Relaxed structures: CoNi3Si8

The amount of Ge in CoNi3Si8 was varied, by putting it in place of one Si atom (next to 2 Co, 2 Ni and 6 Si) in cells of 24 and 12 atoms. In each cell the atoms and the lattice relaxed.

Ge substituting for Si (next to 2 Co, 2 Ni and 6 Si) in CoNi3Si8 (Cmmm), 6.25% Ge, relaxed in PBEsol:
24
Lattice="5.368 3.8039 3.7995 -5.368 3.8039 3.7995 5.368 -3.8039 3.7995" pbc="T T T"
Si 1.355 0 1.9
Si 4.037 -1.87 3.8
Co 5.351 0 3.824
Si -1.331 1.934 3.799
Si 1.328 1.919 3.784
Si 4.037 1.87 3.8
Ni 2.704 -1.872 5.699
Si 1.353 0 5.699
Si 4.06 0 5.699
Si 6.678 0 5.699
Ni 2.704 1.872 5.699
Si -1.332 3.804 5.699
Ge 1.325 3.804 5.699
Si 4.031 3.804 5.699
Co 5.351 0 7.574
Ni 10.732 0 7.595
Si 1.328 1.919 7.614
Si 4.037 1.87 7.599
Si 6.696 1.885 7.584
Ni 5.364 3.804 7.603
Si 1.328 5.689 7.614
Ni 2.687 1.906 9.499
Si 4.012 3.804 9.499
Ni 2.687 5.702 9.499

Ge substituting for Si (next to 2 Co, 2 Ni and 6 Si) in CoNi3Si8 (Cmmm), 12.5% Ge, relaxed in PBEsol:
12
Lattice="0 0 -3.8185 -5.3816 3.8146 0 5.3816 3.8146 0" pbc="T T T"
Ni -2.669 1.933 -1.909
Si -4.027 3.815 -1.909
Si -1.328 3.815 -1.909
Ge 1.325 3.815 -1.909
Si 4.043 3.815 -1.909
Ni -2.669 5.696 -1.909
Si -1.338 1.941 0
Si 1.334 1.909 0
Co -0.038 3.815 0
Ni 5.373 3.815 0
Si -1.338 5.688 0
Si 1.334 5.72 0
